Relaxed structures: SrCaRu2O6

In SrCaRu2O6, one O atom in 18 (site 2 of 4) was replaced by H, P or Cl. All runs used one cell of 30 atoms, in which the atoms and the lattice relaxed.

SrCaRu2O6 (Amm2), relaxed in r2SCAN:
{"group": "Amm2", "cell": {"a": 7.34, "b": 3.182, "c": 9.892}, "sites": [["Ca", "2a", 0, 0, 0.2534], ["O", "2a", 0, 0, 0.9302], ["O", "2b", 0.5, 0, 0.0568], ["O", "4c", 0.1927, 0, 0.6236], ["O", "4c", 0.2915, 0, 0.3782], ["Ru", "4c", 0.2456, 0, 0.0021], ["Sr", "2b", 0.5, 0, 0.752]]}

SrCaRu2O6 (Amm2), relaxed in HSE06:
{"group": "Amm2", "cell": {"a": 7.279, "b": 3.166, "c": 9.944}, "sites": [["Ca", "2a", 0, 0, 0.2532], ["O", "2a", 0, 0, 0.9316], ["O", "2b", 0.5, 0, 0.0566], ["O", "4c", 0.194, 0, 0.6222], ["O", "4c", 0.2909, 0, 0.3787], ["Ru", "4c", 0.2463, 0, 0.002], ["Sr", "2b", 0.5, 0, 0.7528]]}

H substituting for O (site 2 of 4) in SrCaRu2O6 (Amm2), 1 in 18, relaxed in r2SCAN:
{"group": "Amm2", "cell": {"a": 7.279, "b": 9.555, "c": 9.92}, "sites": [["Ca", "2a", 0, 0, 0.7476], ["Ca", "4d", 0, 0.1687, 0.2499], ["H", "2a", 0, 0, 0.0491], ["O", "2b", 0.5, 0, 0.9384], ["O", "4c", 0.1936, 0, 0.3755], ["O", "4c", 0.2918, 0, 0.6229], ["O", "4d", 0, 0.1658, 0.5722], ["O", "4e", 0.5, 0.1687, 0.4455], ["O", "8f", 0.1894, 0.1683, 0.8774], ["O", "8f", 0.2835, 0.1647, 0.1232], ["Ru", "4c", 0.2424, 0, 0.9969], ["Ru", "8f", 0.2451, 0.1668, 0.4982], ["Sr", "2b", 0.5, 0, 0.2475], ["Sr", "4e", 0.5, 0.1671, 0.7482]]}

H substituting for O (site 2 of 4) in SrCaRu2O6 (Amm2), 1 in 18, relaxed in PBEsol:
{"group": "Amm2", "cell": {"a": 7.246, "b": 9.536, "c": 9.813}, "sites": [["Ca", "2a", 0, 0, 0.748], ["Ca", "4d", 0, 0.1686, 0.25], ["H", "2a", 0, 0, 0.0502], ["O", "2b", 0.5, 0, 0.9367], ["O", "4c", 0.1933, 0, 0.3759], ["O", "4c", 0.2925, 0, 0.6224], ["O", "4d", 0, 0.1657, 0.5735], ["O", "4e", 0.5, 0.1684, 0.4429], ["O", "8f", 0.1886, 0.168, 0.8785], ["O", "8f", 0.284, 0.1648, 0.1226], ["Ru", "4c", 0.2407, 0, 0.9972], ["Ru", "8f", 0.2451, 0.1667, 0.4982], ["Sr", "2b", 0.5, 0, 0.2471], ["Sr", "4e", 0.5, 0.167, 0.7485]]}

H substituting for O (site 2 of 4) in SrCaRu2O6 (Amm2), 1 in 18, relaxed in HSE06:
{"group": "Amm2", "cell": {"a": 7.229, "b": 9.517, "c": 9.962}, "sites": [["Ca", "2a", 0, 0, 0.7505], ["Ca", "4d", 0, 0.1682, 0.2498], ["H", "2a", 0, 0, 0.0477], ["O", "2b", 0.5, 0, 0.9405], ["O", "4c", 0.1941, 0, 0.3761], ["O", "4c", 0.2922, 0, 0.6207], ["O", "4d", 0, 0.165, 0.5707], ["O", "4e", 0.5, 0.1669, 0.4448], ["O", "8f", 0.1922, 0.1698, 0.879], ["O", "8f", 0.2834, 0.1655, 0.1231], ["Ru", "4c", 0.2479, 0, 0.9977], ["Ru", "8f", 0.2455, 0.1661, 0.4981], ["Sr", "2b", 0.5, 0, 0.2475], ["Sr", "4e", 0.5, 0.1682, 0.7467]]}

P substituting for O (site 2 of 4) in SrCaRu2O6 (Amm2), 1 in 18, relaxed in r2SCAN:
{"group": "Amm2", "cell": {"a": 7.54, "b": 9.598, "c": 10.046}, "sites": [["Ca", "2a", 0, 0, 0.7345], ["Ca", "4d", 0, 0.1754, 0.2698], ["O", "2b", 0.5, 0, 0.9165], ["O", "4c", 0.1922, 0, 0.3822], ["O", "4c", 0.284, 0, 0.6257], ["O", "4d", 0, 0.1789, 0.5696], ["O", "4e", 0.5, 0.1577, 0.4491], ["O", "8f", 0.2045, 0.1744, 0.8738], ["O", "8f", 0.3067, 0.1681, 0.1189], ["P", "2a", 0, 0, 0.0384], ["Ru", "4c", 0.2631, 0, 0.9998], ["Ru", "8f", 0.251, 0.1662, 0.5005], ["Sr", "2b", 0.5, 0, 0.254], ["Sr", "4e", 0.5, 0.169, 0.7458]]}

P substituting for O (site 2 of 4) in SrCaRu2O6 (Amm2), 1 in 18, relaxed in PBEsol:
{"group": "Amm2", "cell": {"a": 7.515, "b": 9.567, "c": 9.938}, "sites": [["Ca", "2a", 0, 0, 0.7356], ["Ca", "4d", 0, 0.1758, 0.2714], ["O", "2b", 0.5, 0, 0.9147], ["O", "4c", 0.1913, 0, 0.3834], ["O", "4c", 0.2836, 0, 0.6254], ["O", "4d", 0, 0.1807, 0.5703], ["O", "4e", 0.5, 0.1576, 0.4466], ["O", "8f", 0.2047, 0.1729, 0.8743], ["O", "8f", 0.3078, 0.1683, 0.118], ["P", "2a", 0, 0, 0.0427], ["Ru", "4c", 0.2645, 0, 0.9992], ["Ru", "8f", 0.2509, 0.1663, 0.5004], ["Sr", "2b", 0.5, 0, 0.2533], ["Sr", "4e", 0.5, 0.1694, 0.7451]]}

P substituting for O (site 2 of 4) in SrCaRu2O6 (Amm2), 1 in 18, relaxed in HSE06:
{"group": "Amm2", "cell": {"a": 7.481, "b": 9.546, "c": 10.102}, "sites": [["Ca", "2a", 0, 0, 0.7328], ["Ca", "4d", 0, 0.1753, 0.271], ["O", "2b", 0.5, 0, 0.9144], ["O", "4c", 0.1929, 0, 0.3838], ["O", "4c", 0.2848, 0, 0.6241], ["O", "4d", 0, 0.1786, 0.5692], ["O", "4e", 0.5, 0.1568, 0.4486], ["O", "8f", 0.2056, 0.1755, 0.8758], ["O", "8f", 0.3074, 0.1686, 0.1173], ["P", "2a", 0, 0, 0.0358], ["Ru", "4c", 0.2637, 0, 0], ["Ru", "8f", 0.2515, 0.166, 0.5012], ["Sr", "2b", 0.5, 0, 0.2538], ["Sr", "4e", 0.5, 0.1694, 0.7462]]}

Cl substituting for O (site 2 of 4) in SrCaRu2O6 (Amm2), 1 in 18, relaxed in r2SCAN:
{"group": "Amm2", "cell": {"a": 7.552, "b": 9.559, "c": 10.03}, "sites": [["Ca", "2a", 0, 0, 0.738], ["Ca", "4d", 0, 0.1788, 0.2767], ["Cl", "2a", 0, 0, 0.0819], ["O", "2b", 0.5, 0, 0.9232], ["O", "4c", 0.1948, 0, 0.3824], ["O", "4c", 0.2904, 0, 0.6235], ["O", "4d", 0, 0.1728, 0.5667], ["O", "4e", 0.5, 0.1662, 0.4427], ["O", "8f", 0.1997, 0.1667, 0.8737], ["O", "8f", 0.302, 0.1648, 0.116], ["Ru", "4c", 0.2712, 0, 0.9887], ["Ru", "8f", 0.2479, 0.1673, 0.5006], ["Sr", "2b", 0.5, 0, 0.2533], ["Sr", "4e", 0.5, 0.1701, 0.7405]]}

Cl substituting for O (site 2 of 4) in SrCaRu2O6 (Amm2), 1 in 18, relaxed in PBEsol:
{"group": "Amm2", "cell": {"a": 7.505, "b": 9.537, "c": 9.936}, "sites": [["Ca", "2a", 0, 0, 0.7382], ["Ca", "4d", 0, 0.1787, 0.277], ["Cl", "2a", 0, 0, 0.0825], ["O", "2b", 0.5, 0, 0.9202], ["O", "4c", 0.1945, 0, 0.3826], ["O", "4c", 0.2908, 0, 0.6232], ["O", "4d", 0, 0.173, 0.5681], ["O", "4e", 0.5, 0.166, 0.4417], ["O", "8f", 0.1995, 0.1669, 0.8746], ["O", "8f", 0.3018, 0.1645, 0.1157], ["Ru", "4c", 0.2707, 0, 0.9889], ["Ru", "8f", 0.248, 0.1673, 0.5004], ["Sr", "2b", 0.5, 0, 0.2528], ["Sr", "4e", 0.5, 0.1703, 0.7401]]}

Cl substituting for O (site 2 of 4) in SrCaRu2O6 (Amm2), 1 in 18, relaxed in HSE06:
{"group": "Amm2", "cell": {"a": 7.5, "b": 9.511, "c": 10.095}, "sites": [["Ca", "2a", 0, 0, 0.7348], ["Ca", "4d", 0, 0.1799, 0.2797], ["Cl", "2a", 0, 0, 0.0833], ["O", "2b", 0.5, 0, 0.9303], ["O", "4c", 0.1958, 0, 0.3846], ["O", "4c", 0.2893, 0, 0.6255], ["O", "4d", 0, 0.1707, 0.5671], ["O", "4e", 0.5, 0.1658, 0.4408], ["O", "8f", 0.2001, 0.1657, 0.8742], ["O", "8f", 0.3034, 0.1656, 0.1128], ["Ru", "4c", 0.2713, 0, 0.987], ["Ru", "8f", 0.2492, 0.168, 0.5008], ["Sr", "2b", 0.5, 0, 0.2526], ["Sr", "4e", 0.5, 0.1688, 0.7394]]}
